Relaxed structures: TiC

In TiC, every Ti atom was replaced by Sn or Ta. Each began in the structure of TiC, and the atoms and the lattice relaxed within its symmetry.

TiC (F-43m), relaxed in MS2 (GPAW):
{"group": "F-43m", "cell": {"a": 4.719}, "sites": [["C", "4d", 0.25, 0.25, 0.75], ["Ti", "4a", 0, 0, 0]]}

TiC (F-43m), relaxed in optB88-vdW (CP2K):
{"group": "F-43m", "cell": {"a": 4.728}, "sites": [["C", "4d", 0.25, 0.25, 0.75], ["Ti", "4a", 0, 0, 0]]}

SnC (F-43m), relaxed in optB88-vdW (CP2K):
{"group": "F-43m", "cell": {"a": 5.124}, "sites": [["C", "4d", 0.25, 0.25, 0.75], ["Sn", "4a", 0, 0, 0]]}

TaC (F-43m), relaxed in MS2 (GPAW):
{"group": "F-43m", "cell": {"a": 4.801}, "sites": [["C", "4d", 0.25, 0.25, 0.75], ["Ta", "4a", 0, 0, 0]]}

TaC (F-43m), relaxed in optB88-vdW (CP2K):
{"group": "F-43m", "cell": {"a": 4.822}, "sites": [["C", "4d", 0.25, 0.25, 0.75], ["Ta", "4a", 0, 0, 0]]}

SnC (F-43m), held on the lattice of TiC, relaxed in r2SCAN (VASP):
{"group": "F-43m", "cell": {"a": 4.722}, "sites": [["C", "4d", 0.25, 0.25, 0.75], ["Sn", "4a", 0, 0, 0]]}

SnC (F-43m), held on the lattice of TiC, relaxed in PBEsol (VASP):
{"group": "F-43m", "cell": {"a": 4.686}, "sites": [["C", "4d", 0.25, 0.25, 0.75], ["Sn", "4a", 0, 0, 0]]}

SnC (F-43m), held on the lattice of TiC, relaxed in MS2 (GPAW):
{"group": "F-43m", "cell": {"a": 4.719}, "sites": [["C", "4d", 0.25, 0.25, 0.75], ["Sn", "4a", 0, 0, 0]]}

SnC (F-43m), held on the lattice of TiC, relaxed in optB88-vdW (CP2K):
{"group": "F-43m", "cell": {"a": 4.728}, "sites": [["C", "4d", 0.25, 0.25, 0.75], ["Sn", "4a", 0, 0, 0]]}
